Relaxed structures: TiRuIrAl

A uniaxial stress strained TiRuIrAl along [001]. Positive strain is tensile. The atoms and the rest of the lattice relaxed, so that the only stress is the imposed one.

TiRuIrAl (P4mm), -1.5% uniaxial strain along [001], relaxed in PBEsol (GPAW):
{"group": "P4mm", "cell": {"a": 3.055, "c": 5.888}, "sites": [["Al", "1a", 0, 0, 0.505], ["Ir", "1b", 0.5, 0.5, 0.2528], ["Ru", "1b", 0.5, 0.5, 0.7506], ["Ti", "1a", 0, 0, 0.9915]]}

TiRuIrAl (P4mm), +1.5% uniaxial strain along [001], relaxed in PBEsol (GPAW):
{"group": "P4mm", "cell": {"a": 3.03, "c": 6.068}, "sites": [["Al", "1a", 0, 0, 0.5054], ["Ir", "1b", 0.5, 0.5, 0.2522], ["Ru", "1b", 0.5, 0.5, 0.7515], ["Ti", "1a", 0, 0, 0.991]]}

TiRuIrAl (P4mm), +3% uniaxial strain along [001], relaxed in PBEsol (GPAW):
{"group": "P4mm", "cell": {"a": 3.02, "c": 6.157}, "sites": [["Al", "1a", 0, 0, 0.5053], ["Ir", "1b", 0.5, 0.5, 0.2518], ["Ru", "1b", 0.5, 0.5, 0.7522], ["Ti", "1a", 0, 0, 0.9906]]}

TiRuIrAl (P4mm), +3% uniaxial strain along [001], other dimensions held, relaxed in PBEsol (GPAW):
{"group": "P4mm", "cell": {"a": 3.042, "c": 6.157}, "sites": [["Al", "1a", 0, 0, 0.5053], ["Ir", "1b", 0.5, 0.5, 0.2516], ["Ru", "1b", 0.5, 0.5, 0.7523], ["Ti", "1a", 0, 0, 0.9908]]}
